Ba2Ni3O5 (Cmmm)

This crystal was modelled from Ba2Cu3O5 (Cmmm) by replacing Cu by Ni.

Method
We optimised the atoms and lattice with plane-wave PBEsol in VASP, keeping the symmetry. For comparison we relaxed it with the machine-learned potential PET-OMat-S.

Computing times, on virtual CPUs of a shared Intel Xeon server
Method | k-points | One run
PBEsol (VASP) | 8×8×8 | 4.5 min on 8 CPUs
PET-OMat-S | n/a | under 1 s on 1 CPU
One run is the wall time to compute the 10-atom cell from scratch, at fixed geometry with those k-points, plus any analysis of its bands, orbitals and charges, which differs between methods.

PBEsol often misses the gap of magnetic compounds like this one. The density of states is a broadened average over interpolated bands, and can be 20% or more from the value at the Fermi level itself. The spins were started parallel, and another order may lie lower.

Properties
Formation energy (eV/atom): PBEsol gives −1.580
Spin moment per atom (μB): PBEsol gives 0.10
Volume per atom (Å³): PBEsol gives 14.13, PET-OMat-S gives 15.33
Density of states at E_F (states/eV per atom): PBEsol gives 0.74

It has no band gap in PBEsol, and the states at the Fermi level are mainly Ni d and O p. PBEsol+DMFT in the program w2dynamics has no result, as it moved more charge than its fixed density allows.

Stability
At 0 K, PET-OMat-S finds it unstable against strain.

Structure
The crystal is orthorhombic (Cmmm). Its primitive cell in POSCAR format:
Ba2Ni3O5
1.0
0 0 -3.9152
-3.7763 0 0
-1.8882 9.5571 0
O Ni Ba
5 3 2
Direct
0.5 0 0
0.5 0.792 0.4161
0.5 0.208 0.5839
0.5 0.5987 0.8026
0.5 0.4013 0.1974
0.5 0.5 0
0.5 0.6957 0.6087
0.5 0.3043 0.3913
0 0.8976 0.2048
0 0.1024 0.7952